Relaxed structures: Ti2Te

One point defect at a time was put into Ti2Te: Ti vacancy; Te vacancy; H interstitial. The perfect cell has 27 atoms. Its lattice was held, and the atoms relaxed.

A neutral Ti vacancy in Ti2Te (I4/mmm), 27-atom cell, relaxed in r2SCAN:
{"group": "I4mm", "cell": {"a": 10.607, "c": 8.753}, "sites": [["Te", "2a", 0, 0, 0.6826], ["Te", "8c", 0.1678, 0.1678, 0.1613], ["Te", "8d", 0, 0.3324, 0.6698], ["Ti", "2a", 0, 0, 0.339], ["Ti", "8c", 0.163, 0.163, 0.4991], ["Ti", "8c", 0.1705, 0.1705, 0.8322], ["Ti", "8d", 0, 0.3297, 0.3325], ["Ti", "8d", 0, 0.3379, 0.0005]]}

A neutral Ti vacancy in Ti2Te (I4/mmm), 27-atom cell, relaxed in PBEsol:
{"group": "I4mm", "cell": {"a": 10.478, "c": 8.703}, "sites": [["Te", "2a", 0, 0, 0.6814], ["Te", "8c", 0.1674, 0.1674, 0.1612], ["Te", "8d", 0, 0.3322, 0.6699], ["Ti", "2a", 0, 0, 0.3403], ["Ti", "8c", 0.1634, 0.1634, 0.4978], ["Ti", "8c", 0.1707, 0.1707, 0.8331], ["Ti", "8d", 0, 0.3297, 0.3341], ["Ti", "8d", 0, 0.338, 0.9994]]}

A neutral Te vacancy in Ti2Te (I4/mmm), 27-atom cell, relaxed in r2SCAN:
{"group": "I4/mmm", "cell": {"a": 10.607, "c": 8.753}, "sites": [["Te", "8h", 0.168, 0.168, 0.5], ["Te", "8i", 0, 0.3236, 0], ["Ti", "4e", 0, 0, 0.3409], ["Ti", "16m", 0.1649, 0.1649, 0.1726], ["Ti", "16n", 0, 0.3345, 0.3338]]}

A neutral Te vacancy in Ti2Te (I4/mmm), 27-atom cell, relaxed in PBEsol:
{"group": "I4/mmm", "cell": {"a": 10.478, "c": 8.703}, "sites": [["Te", "8h", 0.1687, 0.1687, 0.5], ["Te", "8i", 0, 0.3247, 0], ["Ti", "4e", 0, 0, 0.3413], ["Ti", "16m", 0.1643, 0.1643, 0.1731], ["Ti", "16n", 0, 0.3345, 0.3327]]}

A neutral H interstitial in Ti2Te (I4/mmm), 27-atom cell, relaxed in r2SCAN:
{"group": "I-4m2", "cell": {"a": 10.607, "c": 8.753}, "sites": [["H", "2b", 0, 0, 0.5], ["Te", "2d", 0, 0.5, 0.75], ["Te", "8h", 0.1668, 0.3332, 0.25], ["Te", "8i", 0, 0.1693, 0.755], ["Ti", "4f", 0, 0.5, 0.0817], ["Ti", "8i", 0, 0.167, 0.0826], ["Ti", "8i", 0, 0.1682, 0.4193], ["Ti", "16j", 0.1657, 0.3325, 0.5806]]}

A neutral H interstitial in Ti2Te (I4/mmm), 27-atom cell, relaxed in PBEsol:
{"group": "I-4m2", "cell": {"a": 10.478, "c": 8.703}, "sites": [["H", "2b", 0, 0, 0.5], ["Te", "2d", 0, 0.5, 0.75], ["Te", "8h", 0.1668, 0.3332, 0.25], ["Te", "8i", 0, 0.1692, 0.7543], ["Ti", "4f", 0, 0.5, 0.0806], ["Ti", "8i", 0, 0.1669, 0.0815], ["Ti", "8i", 0, 0.1687, 0.4201], ["Ti", "16j", 0.1658, 0.3326, 0.5796]]}
